Relaxed structures: Ag3Cu3N2

In Ag3Cu3N2, one Ag atom in 12 (site 2 of 2) was replaced by Mg, Cd or Pb. All runs used one cell of 32 atoms, in which the atoms and the lattice relaxed.

Mg substituting for Ag (site 2 of 2) in Ag3Cu3N2 (P-4m2), 1 in 12, spin-polarized, relaxed in PBE (VASP):
{"group": "I-4m2", "cell": {"a": 8.226, "c": 16.178}, "sites": [["Ag", "2b", 0, 0, 0.5], ["Ag", "4f", 0, 0.5, 0.5002], ["Ag", "8i", 0, 0.2493, 0.3669], ["Ag", "8i", 0, 0.251, 0.8692], ["Cu", "2c", 0, 0.5, 0.25], ["Cu", "2d", 0, 0.5, 0.75], ["Cu", "4e", 0, 0, 0.2454], ["Cu", "8i", 0, 0.2486, 0.6367], ["Cu", "8i", 0, 0.2524, 0.1328], ["Mg", "2a", 0, 0, 0], ["N", "4e", 0, 0, 0.1267], ["N", "4e", 0, 0, 0.3632], ["N", "4f", 0, 0.5, 0.1333], ["N", "4f", 0, 0.5, 0.634]]}

Cd substituting for Ag (site 2 of 2) in Ag3Cu3N2 (P-4m2), 1 in 12, spin-polarized, relaxed in PBE (VASP):
{"group": "I-4m2", "cell": {"a": 8.19, "c": 16.598}, "sites": [["Ag", "2b", 0, 0, 0.5], ["Ag", "4f", 0, 0.5, 0.0002], ["Ag", "8i", 0, 0.2497, 0.8687], ["Ag", "8i", 0, 0.2507, 0.3717], ["Cd", "2a", 0, 0, 0], ["Cu", "2c", 0, 0.5, 0.25], ["Cu", "2d", 0, 0.5, 0.75], ["Cu", "4e", 0, 0, 0.257], ["Cu", "8i", 0, 0.2503, 0.1401], ["Cu", "8i", 0, 0.2512, 0.6325], ["N", "4e", 0, 0, 0.1444], ["N", "4e", 0, 0, 0.3708], ["N", "4f", 0, 0.5, 0.1353], ["N", "4f", 0, 0.5, 0.6344]]}

Pb substituting for Ag (site 2 of 2) in Ag3Cu3N2 (P-4m2), 1 in 12, spin-polarized, relaxed in PBE (VASP):
{"group": "I-4m2", "cell": {"a": 8.118, "c": 16.995}, "sites": [["Ag", "2b", 0, 0, 0.5], ["Ag", "4f", 0, 0.5, 0.5004], ["Ag", "8i", 0, 0.2481, 0.8662], ["Ag", "8i", 0, 0.2522, 0.3763], ["Cu", "2c", 0, 0.5, 0.25], ["Cu", "2d", 0, 0.5, 0.75], ["Cu", "4e", 0, 0, 0.2651], ["Cu", "8i", 0, 0.2497, 0.1452], ["Cu", "8i", 0, 0.2526, 0.6306], ["N", "4e", 0, 0, 0.1568], ["N", "4e", 0, 0, 0.3754], ["N", "4f", 0, 0.5, 0.138], ["N", "4f", 0, 0.5, 0.6356], ["Pb", "2a", 0, 0, 0]]}
